Al4NPAs2 (P3m1)

This crystal was built from Ga4NPAs2 (P3m1; itself made from GaN by substitution) by replacing Ga by Al.

Method
Structure relaxed by r2SCAN in the program VASP. Also run on that structure: the hybrid HSE06 (VASP). Relaxed separately: PBEsol (VASP) and the machine-learned potential PET-OMAD-S.

Computing times, on virtual CPUs of a shared Intel Xeon server
Method | k-points | One run
r2SCAN (VASP) | 11×11×3 | 3.8 min on 1 CPU
PBEsol (VASP) | 11×11×3 | 89 s on 1 CPU
LAK (VASP) | 11×11×3 | 6.4 min on 1 CPU
MS-PBEl (VASP) | 11×11×3 | 3.9 min on 1 CPU
HSE06 (VASP) | 12×12×4 | 13 min on 16 CPUs
PET-OMAD-S | n/a | under 1 s on 1 CPU
One run is the wall time to compute the 8-atom cell from scratch, at fixed geometry with those k-points, plus any analysis of its bands, orbitals and charges, which differs between methods. HSE06 (VASP) takes its exact exchange from every second k-point along each axis.

A machine-learned potential finds that this structure, once disturbed, distorts and gains at least 98 meV per atom. The formation energy's elemental references include orthorhombic P.

Structure
The crystal is trigonal (P3m1). Its primitive cell in extended XYZ format, in Å:
8
Lattice="3.7633 0 0 -1.8816 3.2591 0 0 0 12.3062" pbc="T T T"
N 1.882 1.086 2.328
P 0 0 5.125
Al 0 0 2.763
Al 1.882 1.086 5.947
Al 0 0 9.342
Al 1.882 1.086 0.457
As 0 0 11.787
As 1.882 1.086 8.4

Properties
Band gap (eV): r2SCAN gives 0.27, HSE06 gives 0.53, PBEsol gives 0.00
Formation energy (eV/atom): r2SCAN gives −0.610, PBEsol gives −0.453, PET-OMAD-S gives −0.448
Volume per atom (Å³): r2SCAN gives 18.87, PBEsol gives 18.89, PET-OMAD-S gives 18.91
Bulk modulus (GPa): PET-OMAD-S gives 87

The r2SCAN gap is so narrow that the bands may be crossed or inverted.

Stability
At 0 K, PET-OMAD-S finds it unstable, with imaginary vibration in a supercell of 32 atoms (down to 100i cm⁻¹).